Monoclinic Ca2CdZnSe2S2 from first principles

Ca2CdZnSe2S2 was built from Mg2CdZnSe4 (I-42m) by replacing Mg by Ca, then rearranging the Zn and Cd atoms into a pattern of space group Pmm2, then making a 2 + 2 superlattice of Se and S (100) planes ({100} on the underlying tetragonal axes).

How was it computed?
Structure relaxed by HSE06 in the program VASP. Relaxed separately: r2SCAN (VASP).

Computing times, on virtual CPUs of a shared AMD EPYC server
Method | k-points | One run
HSE06 (VASP) | 3×2×2 | 9.9 min on 16 CPUs
r2SCAN (VASP) | 4×3×3 | 3.6 min on 12 CPUs
SCAN0 (VASP) | 2×2×2 | 5.8 min on 16 CPUs
One run is the wall time to compute the 16-atom cell from scratch, at fixed geometry with those k-points, plus any analysis of its bands, orbitals and charges, which differs between methods. Semilocal runs correct the energies, forces and stresses of HSE06 (VASP) for a coarse k-mesh, and a single run's time leaves them out.

The formation energy's elemental references include the S8 molecule. The HSE06 k-mesh is coarse, which can put its gap about 0.05 eV off.

What does the calculation predict?
Property | HSE06 | r2SCAN
Band gap (eV) | 2.65 | 2.10
Formation energy (eV/atom) | −1.344 | −1.395
Volume per atom (Å³) | 28.51 | 28.31

In HSE06 the gap is indirect. SCAN0 typically makes a semiconductor's gap 0.7 eV too wide. The hybrid SCAN0 in the program VASP disagrees on the band gap, giving 3.49 eV. SOGGA in the program VASP has no result, as its relaxation didn't settle in 14 steps.

What is known of its stability?
At 0 K, the machine-learned potential PET-MAD-S 1.6+D3(BJ) finds no imaginary vibration in a supercell of 32 atoms.

Where are the atoms?
The crystal is monoclinic (Pm). Its primitive cell in extended XYZ format, in Å:
16
Lattice="0 6.1777 0.0154 0 0.0217 8.5817 8.6039 0 0" pbc="T T T"
Ca 6.519 3.188 2.074
Ca 6.535 3.014 6.496
Ca 2.085 3.188 2.074
Ca 2.069 3.014 6.496
Zn 0 0.067 0.092
Zn 0 6.14 4.22
Cd 4.302 0.073 0.072
Cd 4.302 6.127 4.254
S 6.574 1.363 0.066
S 2.03 1.363 0.066
S 0 4.925 2.13
S 4.302 4.706 2.126
Se 6.56 1.372 4.224
Se 2.044 1.372 4.224
Se 0 4.935 6.489
Se 4.302 4.706 6.509